Relaxed structures: AlPO4

Biaxial strain was applied to AlPO4 in the (0001) plane. Positive strain is tensile. Indices refer to the conventional cell of the ordered crystal (P6422). The atoms and the rest of the lattice relaxed, so that the only stress is the imposed one.

AlPO4 (P6422), unstable to distortion according to a learned potential, relaxed in r2SCAN (VASP):
{"group": "P6_422", "cell": {"a": 5.115, "c": 11.259}, "sites": [["Al", "3d", 0, 0.5, "5/6"], ["O", "12k", 0.1941, 0.4209, 0.256], ["P", "3c", 0, 0.5, "1/3"]]}

AlPO4 (P6422), unstable to distortion according to a learned potential, relaxed in PBEsol (VASP):
{"group": "P6_422", "cell": {"a": 5.14, "c": 11.312}, "sites": [["Al", "3d", 0, 0.5, "5/6"], ["O", "12k", 0.194, 0.4201, 0.2559], ["P", "3c", 0, 0.5, "1/3"]]}

AlPO4 (P6422), -2% biaxial strain in the (0001) plane, relaxed in r2SCAN (VASP):
{"group": "P6_422", "cell": {"a": 5.012, "c": 11.537}, "sites": [["Al", "3d", 0, 0.5, "5/6"], ["O", "12k", 0.1946, 0.4177, 0.257], ["P", "3c", 0, 0.5, "1/3"]]}

AlPO4 (P6422), -2% biaxial strain in the (0001) plane, relaxed in PBEsol (VASP):
{"group": "P6_422", "cell": {"a": 5.038, "c": 11.591}, "sites": [["Al", "3d", 0, 0.5, "5/6"], ["O", "12k", 0.1945, 0.4167, 0.257], ["P", "3c", 0, 0.5, "1/3"]]}

AlPO4 (P6422), -1% biaxial strain in the (0001) plane, relaxed in r2SCAN (VASP):
{"group": "P6_422", "cell": {"a": 5.064, "c": 11.4}, "sites": [["Al", "3d", 0, 0.5, "5/6"], ["O", "12k", 0.1944, 0.4194, 0.2565], ["P", "3c", 0, 0.5, "1/3"]]}

AlPO4 (P6422), -1% biaxial strain in the (0001) plane, relaxed in PBEsol (VASP):
{"group": "P6_422", "cell": {"a": 5.089, "c": 11.453}, "sites": [["Al", "3d", 0, 0.5, "5/6"], ["O", "12k", 0.1943, 0.4185, 0.2565], ["P", "3c", 0, 0.5, "1/3"]]}

AlPO4 (P6422), +1% biaxial strain in the (0001) plane, relaxed in r2SCAN (VASP):
{"group": "P6_422", "cell": {"a": 5.166, "c": 11.116}, "sites": [["Al", "3d", 0, 0.5, "5/6"], ["O", "12k", 0.1936, 0.4223, 0.2554], ["P", "3c", 0, 0.5, "1/3"]]}

AlPO4 (P6422), +1% biaxial strain in the (0001) plane, relaxed in PBEsol (VASP):
{"group": "P6_422", "cell": {"a": 5.192, "c": 11.167}, "sites": [["Al", "3d", 0, 0.5, "5/6"], ["O", "12k", 0.1936, 0.4215, 0.2553], ["P", "3c", 0, 0.5, "1/3"]]}

AlPO4 (P6422), +2% biaxial strain in the (0001) plane, relaxed in r2SCAN (VASP):
{"group": "P6_422", "cell": {"a": 5.217, "c": 10.968}, "sites": [["Al", "3d", 0, 0.5, "5/6"], ["O", "12k", 0.1932, 0.4235, 0.2548], ["P", "3c", 0, 0.5, "1/3"]]}

AlPO4 (P6422), +2% biaxial strain in the (0001) plane, relaxed in PBEsol (VASP):
{"group": "P6_422", "cell": {"a": 5.243, "c": 11.018}, "sites": [["Al", "3d", 0, 0.5, "5/6"], ["O", "12k", 0.1931, 0.4228, 0.2547], ["P", "3c", 0, 0.5, "1/3"]]}

AlPO4 (P6422), +2% biaxial strain in the (0001) plane, other dimensions held, relaxed in r2SCAN (VASP):
{"group": "P6_422", "cell": {"a": 5.217, "c": 11.259}, "sites": [["Al", "3d", 0, 0.5, "5/6"], ["O", "12k", 0.1951, 0.4263, 0.2557], ["P", "3c", 0, 0.5, "1/3"]]}

AlPO4 (P6422), +2% biaxial strain in the (0001) plane, other dimensions held, relaxed in PBEsol (VASP):
{"group": "P6_422", "cell": {"a": 5.243, "c": 11.312}, "sites": [["Al", "3d", 0, 0.5, "5/6"], ["O", "12k", 0.1952, 0.4256, 0.2557], ["P", "3c", 0, 0.5, "1/3"]]}
